Relaxed structures: La3ZnN

In La3ZnN, one N atom in 6 was replaced by B, O or F. All runs used one cell of 30 atoms, in which the atoms and the lattice relaxed.

La3ZnN (R-3c), relaxed in PBEsol:
{"group": "R-3c", "cell": {"a": 7.035, "c": 17.3}, "sites": [["La", "18e", 0, 0.4329, 0.75], ["N", "6b", 0, 0, 0], ["Zn", "6a", 0, 0, 0.25]]}

B substituting for N in La3ZnN (R-3c), 1 in 6, relaxed in r2SCAN:
{"group": "P-3", "cell": {"a": 7.204, "c": 17.64}, "sites": [["B", "1b", 0, 0, 0.5], ["La", "6g", 0.0007, 0.5721, 0.2482], ["La", "6g", 0.0871, 0.337, 0.4132], ["La", "6g", 0.0936, 0.7602, 0.9173], ["N", "1a", 0, 0, 0], ["N", "2d", "1/3", "2/3", 0.3242], ["N", "2d", "1/3", "2/3", 0.8367], ["Zn", "2c", 0, 0, 0.2459], ["Zn", "2d", "1/3", "2/3", 0.0816], ["Zn", "2d", "1/3", "2/3", 0.5883]]}

B substituting for N in La3ZnN (R-3c), 1 in 6, relaxed in PBEsol:
{"group": "P-3", "cell": {"a": 7.111, "c": 17.272}, "sites": [["B", "1b", 0, 0, 0.5], ["La", "6g", 0.0003, 0.4322, 0.7521], ["La", "6g", 0.0906, 0.3386, 0.4125], ["La", "6g", 0.0975, 0.7641, 0.9175], ["N", "1a", 0, 0, 0], ["N", "2d", "1/3", "2/3", 0.3267], ["N", "2d", "1/3", "2/3", 0.8356], ["Zn", "2c", 0, 0, 0.2459], ["Zn", "2d", "1/3", "2/3", 0.0822], ["Zn", "2d", "1/3", "2/3", 0.5867]]}

O substituting for N in La3ZnN (R-3c), 1 in 6, relaxed in r2SCAN:
{"group": "P-3", "cell": {"a": 7.114, "c": 17.63}, "sites": [["La", "6g", 0.0006, 0.4311, 0.75], ["La", "6g", 0.0972, 0.7639, 0.9167], ["La", "6g", 0.1024, 0.3367, 0.416], ["N", "1a", 0, 0, 0], ["N", "2d", "1/3", "2/3", 0.336], ["N", "2d", "1/3", "2/3", 0.8328], ["O", "1b", 0, 0, 0.5], ["Zn", "2c", 0, 0, 0.2512], ["Zn", "2d", "1/3", "2/3", 0.0834], ["Zn", "2d", "1/3", "2/3", 0.5823]]}

O substituting for N in La3ZnN (R-3c), 1 in 6, relaxed in PBEsol:
{"group": "P-3", "cell": {"a": 7.02, "c": 17.32}, "sites": [["La", "6g", 0.0004, 0.435, 0.7497], ["La", "6g", 0.1008, 0.7675, 0.9165], ["La", "6g", 0.1074, 0.3363, 0.4163], ["N", "1a", 0, 0, 0], ["N", "2d", "1/3", "2/3", 0.3353], ["N", "2d", "1/3", "2/3", 0.833], ["O", "1b", 0, 0, 0.5], ["Zn", "2c", 0, 0, 0.2511], ["Zn", "2d", "1/3", "2/3", 0.0834], ["Zn", "2d", "1/3", "2/3", 0.5823]]}

F substituting for N in La3ZnN (R-3c), 1 in 6, relaxed in r2SCAN:
{"group": "P-3", "cell": {"a": 7.126, "c": 17.676}, "sites": [["F", "1b", 0, 0, 0.5], ["La", "6g", 0.0012, 0.4323, 0.7512], ["La", "6g", 0.0978, 0.7644, 0.917], ["La", "6g", 0.1094, 0.344, 0.4132], ["N", "1a", 0, 0, 0], ["N", "2d", "1/3", "2/3", 0.3345], ["N", "2d", "1/3", "2/3", 0.8335], ["Zn", "2c", 0, 0, 0.2513], ["Zn", "2d", "1/3", "2/3", 0.0829], ["Zn", "2d", "1/3", "2/3", 0.5813]]}

F substituting for N in La3ZnN (R-3c), 1 in 6, relaxed in PBEsol:
{"group": "P-3", "cell": {"a": 7.03, "c": 17.352}, "sites": [["F", "1b", 0, 0, 0.5], ["La", "6g", 0.0014, 0.4379, 0.7505], ["La", "6g", 0.1015, 0.7683, 0.9168], ["La", "6g", 0.1188, 0.3439, 0.4139], ["N", "1a", 0, 0, 0], ["N", "2d", "1/3", "2/3", 0.3335], ["N", "2d", "1/3", "2/3", 0.8341], ["Zn", "2c", 0, 0, 0.2513], ["Zn", "2d", "1/3", "2/3", 0.0832], ["Zn", "2d", "1/3", "2/3", 0.5815]]}
